Tetragonal RbNa3O12 from first principles

This crystal was derived from KO3 (I4/mcm) by replacing K by Na, then replacing 25% of the Na by Rb in an ordered pattern.

PBE: plane-wave DFT (VASP), gave the structure
SevenNet-l3i5: machine-learned potential, relaxed for itself

Computing times, on virtual CPUs of a shared server
Method | k-points | One run
PBE (VASP) | 7×7×7 | 4.4 min on 2 CPUs
SevenNet-l3i5 | n/a | under 1 s on 1 CPU
One run is the wall time to compute the 16-atom cell from scratch, at fixed geometry with those k-points, plus any analysis of its bands, orbitals and charges, which differs between methods.

The crystal is tetragonal (I-42m). Its primitive cell in POSCAR format:
RbNa3O12
1.0
-4.1685 4.1685 3.3397
4.1685 -4.1685 3.3397
4.1685 4.1685 -3.3397
O Rb Na
12 1 3
Direct
0.794 0.6213 0.3071
0.3787 0.6858 0.1727
0.5131 0.206 0.8273
0.3142 0.4869 0.6929
0.2866 0.3293 0.5
0.2134 0.7134 0.0427
0.6707 0.1707 0.9573
0.8293 0.7866 0.5
0.1213 0.294 0.3071
0.1858 0.8787 0.1727
0.706 0.0131 0.8273
0.9869 0.8142 0.6929
0.75 0.25 0.5
0.25 0.75 0.5
0.25 0.25 0
0.75 0.75 0

Formation energy (eV/atom): PBE gives −0.547, SevenNet-l3i5 gives −0.574
Volume per atom (Å³): PBE gives 14.51, SevenNet-l3i5 gives 14.45

It has no band gap in PBE. In Quantum ESPRESSO, PBE gives a formation energy of −0.503 eV/atom.

At 0 K, SevenNet-l3i5 finds it unstable against strain. Its PBE energy of mixing from NaO3 and RbO3 in the I4/mcm structure is +6 meV/atom.